Relaxed structures: Zn2WO4

In Zn2WO4, one O atom in 16 (3-fold site) was replaced by P, S or As. All runs used one cell of 28 atoms, in which the atoms and the lattice relaxed.

Zn2WO4 (C2/c), relaxed in r2SCAN+D3(BJ):
{"group": "C2/c", "cell": {"a": 7.885, "b": 10.808, "c": 4.776, "beta": 114.99}, "sites": [["O", "8f", 0.1519, 0.2934, 0.1757], ["O", "8f", 0.1524, 0.4501, 0.6572], ["W", "4e", 0, 0.3965, 0.25], ["Zn", "8f", 0.1422, 0.1178, 0.9668]]}

P substituting for O (3-fold site) in Zn2WO4 (C2/c), 1 in 16, relaxed in r2SCAN:
28
Lattice="1.8644 -5.4541 4.5431 1.8577 5.3069 4.3576 -7.9511 -0.0018 0.1573" pbc="T T T"
P -2.434 -0.147 0.948
W -4.636 1.194 1.241
O -5.989 -0.621 1.63
Zn 0.123 1.159 2.127
Zn -2.07 -1.565 2.683
O -0.311 2.987 2.904
O -4.096 -2.208 3.004
O -4.36 0.621 3.036
W -5.537 -1.202 3.371
O 1.254 -2.493 3.575
O 0.9 0.331 3.743
O -2.852 3.155 3.897
Zn -4.872 3.942 4.275
Zn 0.917 -4.204 4.388
Zn -3.284 1.128 4.63
Zn -1.523 -0.959 4.849
O -5.15 -0.676 5.159
O -5.255 2.082 5.254
W 1.392 0.931 5.472
O -1.837 -2.777 5.723
O -4.394 -3.411 5.983
O 0.061 2.03 5.975
O -0.055 -0.628 6.089
Zn -1.889 1.184 6.619
Zn -4.48 -1.479 6.922
O 1.92 0.296 7.154
W 0.314 -1.226 7.848
O -1.063 0.47 8.311

P substituting for O (3-fold site) in Zn2WO4 (C2/c), 1 in 16, relaxed in PBEsol:
28
Lattice="1.8533 -5.4396 4.545 1.8376 5.2792 4.3469 -7.8836 0.0047 0.1569" pbc="T T T"
P -2.376 -0.116 0.971
W -4.603 1.174 1.228
O -5.93 -0.606 1.607
Zn 0.077 1.142 2.13
Zn -2.036 -1.547 2.706
O -0.297 2.968 2.912
O -4.046 -2.198 2.997
O -4.323 0.611 3.032
W -5.491 -1.182 3.358
O 1.236 -2.492 3.555
O 0.88 0.31 3.727
O -2.822 3.135 3.9
Zn -4.836 3.909 4.259
Zn 0.961 -4.197 4.367
Zn -3.25 1.136 4.616
Zn -1.576 -0.924 4.899
O -5.106 -0.677 5.156
O -5.196 2.062 5.243
W 1.374 0.901 5.464
O -1.841 -2.755 5.712
O -4.38 -3.416 5.963
O 0.059 2.027 5.975
O -0.04 -0.64 6.079
Zn -1.878 1.187 6.615
Zn -4.444 -1.504 6.906
O 1.899 0.27 7.16
W 0.329 -1.206 7.858
O -1.042 0.447 8.285

P substituting for O (3-fold site) in Zn2WO4 (C2/c), 1 in 16, relaxed in r2SCAN+D3(BJ):
28
Lattice="1.8476 -5.4274 4.5416 1.8392 5.2752 4.3501 -7.8735 -0.0006 0.1562" pbc="T T T"
P -2.378 -0.135 0.963
W -4.587 1.185 1.234
O -5.945 -0.609 1.621
Zn 0.097 1.137 2.12
Zn -2.036 -1.554 2.702
O -0.293 2.957 2.908
O -4.058 -2.205 2.992
O -4.322 0.621 3.031
W -5.493 -1.192 3.36
O 1.212 -2.477 3.565
O 0.878 0.328 3.738
O -2.821 3.126 3.903
Zn -4.825 3.917 4.259
Zn 0.946 -4.191 4.368
Zn -3.242 1.125 4.62
Zn -1.541 -0.927 4.871
O -5.094 -0.678 5.147
O -5.193 2.072 5.248
W 1.376 0.919 5.468
O -1.82 -2.748 5.718
O -4.368 -3.395 5.952
O 0.051 2.02 5.977
O -0.041 -0.639 6.086
Zn -1.887 1.168 6.622
Zn -4.427 -1.484 6.901
O 1.914 0.284 7.149
W 0.327 -1.218 7.854
O -1.045 0.456 8.296

S substituting for O (3-fold site) in Zn2WO4 (C2/c), 1 in 16, relaxed in r2SCAN:
28
Lattice="1.8943 -5.5932 4.434 1.9798 5.5522 4.345 -8.0236 -0.0622 0.0572" pbc="T T T"
S -2.687 -0.551 0.851
W -4.528 1.197 1.187
O -5.896 -0.585 1.536
Zn 0.271 1.417 1.921
Zn -2.318 -1.759 2.726
O -0.318 3.236 2.743
O -4.256 0.619 2.975
O -4.245 -2.295 3.061
W -5.591 -1.133 3.315
O 1.114 -2.181 3.606
O -2.971 3.39 3.631
O 1.038 0.582 3.662
Zn -0.722 -1.57 4.32
Zn -4.889 4.207 4.292
Zn 1.097 -4.94 4.394
Zn -3.404 1.253 4.651
O -5.188 -0.551 5.1
O -5.337 2.288 5.185
O -1.368 -3.213 5.435
W 1.413 1.136 5.429
O -0.013 2.128 5.831
O -4.054 -3.309 5.916
O -0.082 -0.53 5.856
Zn -1.897 1.262 6.475
Zn -4.406 -1.427 6.742
O 1.804 0.498 7.152
W 0.284 -1.189 7.561
O -0.946 0.573 8.155

S substituting for O (3-fold site) in Zn2WO4 (C2/c), 1 in 16, relaxed in PBEsol:
28
Lattice="1.8861 -5.5707 4.4271 1.9669 5.5311 4.3416 -7.9855 -0.0588 0.0597" pbc="T T T"
S -2.66 -0.532 0.854
W -4.504 1.187 1.188
O -5.858 -0.567 1.526
Zn 0.259 1.419 1.906
Zn -2.312 -1.741 2.721
O -0.316 3.222 2.743
O -4.229 0.609 2.98
O -4.225 -2.29 3.059
W -5.568 -1.113 3.313
O 1.099 -2.176 3.596
O 1.029 0.578 3.645
O -2.97 3.391 3.636
Zn -0.717 -1.578 4.321
Zn -4.857 4.171 4.293
Zn 1.138 -4.983 4.365
Zn -3.402 1.239 4.665
O -5.165 -0.537 5.105
O -5.312 2.288 5.18
O -1.353 -3.188 5.434
W 1.392 1.125 5.419
O -0.083 -0.51 5.837
O -0.029 2.134 5.818
O -4.036 -3.282 5.913
Zn -1.904 1.273 6.487
Zn -4.398 -1.424 6.745
O 1.778 0.491 7.153
W 0.285 -1.162 7.554
O -0.937 0.577 8.141

S substituting for O (3-fold site) in Zn2WO4 (C2/c), 1 in 16, relaxed in r2SCAN+D3(BJ):
28
Lattice="1.9182 -5.5176 4.4288 1.951 5.4706 4.3545 -7.9827 -0.0238 0.0439" pbc="T T T"
S -2.653 -0.522 0.844
W -4.501 1.2 1.186
O -5.869 -0.558 1.533
Zn 0.275 1.386 1.929
Zn -2.301 -1.717 2.72
O -0.324 3.169 2.767
O -4.23 0.626 2.972
O -4.214 -2.269 3.058
W -5.563 -1.116 3.31
O 1.107 -2.221 3.602
O 1.014 0.549 3.661
O -2.965 3.309 3.66
Zn -0.708 -1.512 4.306
Zn -4.897 4.218 4.289
Zn 1.124 -4.766 4.357
Zn -3.357 1.333 4.614
O -5.182 -0.534 5.091
O -5.311 2.309 5.155
O -1.311 -3.138 5.432
W 1.399 1.121 5.424
O -0.023 2.112 5.825
O -3.994 -3.218 5.905
O -0.073 -0.526 5.87
Zn -1.911 1.206 6.482
Zn -4.302 -1.326 6.702
O 1.806 0.506 7.152
W 0.31 -1.183 7.575
O -0.936 0.568 8.16
